Computed properties of Y2Sc4AlIn3N10 (C2)

This crystal was derived from YSc2In2N5 (Imm2; itself made from ScN by substitution) by rearranging the Y and In atoms into a pattern of space group C2/m, then replacing 25% of the In by Al in an ordered pattern.

The geometry is from r2SCAN (VASP, 520 eV cutoff) under symmetry constraints. Single-point runs followed with the hybrid HSE06 (VASP). Values from PBEsol (VASP) follow a separate relaxation.

Computing times, on virtual CPUs of a shared Intel Xeon server
Method | k-points | One run
r2SCAN (VASP) | 4×4×4 | not given
r2SCAN (GPAW) | 4×4×4 | 44 min on 8 CPUs
PBEsol (VASP) | 4×4×4 | not given
HSE06 (VASP) | 2×2×2 | not given
One run is the wall time to compute the 20-atom cell from scratch, at fixed geometry with those k-points, plus any analysis of its bands, orbitals and charges, which differs between methods.

Monoclinic, C2 (No. 5), with a = 5.610 Å, b = 16.363 Å, c = 5.606 Å, β = 108.9°
N 4c (0.232, 0.1982, 0.731), 4c (0.248, 0.9109, 0.246), 4c (0.231, 0.1013, 0.268), 4c (0.248, 0.3089, 0.251), 4c (0.246, 0.0029, 0.744)
Sc 2a (0, 0.0052, 0), 2b (0, 0.5041, 1/2), 2b (0, 0.9103, 1/2), 2a (0, 0.4063, 0)
Y 2a (0, 0.6027, 0), 2a (0, 0.8053, 0)
Al 2b (0, 0.1074, 1/2)
In 2b (0, 0.7029, 1/2), 2a (0, 0.2027, 0), 2b (0, 0.3064, 1/2)

Property | Method and value
Band gap (eV) | r2SCAN gives 1.64, HSE06 gives 2.33, PBEsol gives 1.20
Formation energy (eV/atom) | r2SCAN gives −1.347, PBEsol gives −1.236
Volume per atom (Å³) | r2SCAN gives 12.17, PBEsol gives 11.96
Harmonic-mean electron mass (m_e) | r2SCAN gives 0.611

In r2SCAN the gap is indirect; the valence edge is mainly N p; the conduction edge is mainly Sc d.

At 0 K, the machine-learned potential SevenNet-0 finds no imaginary vibration in a supercell of 80 atoms. Its r2SCAN energy of mixing from YSc2In2N5 and YSc2Al2N5 in the C2/m structure is +13 meV/atom.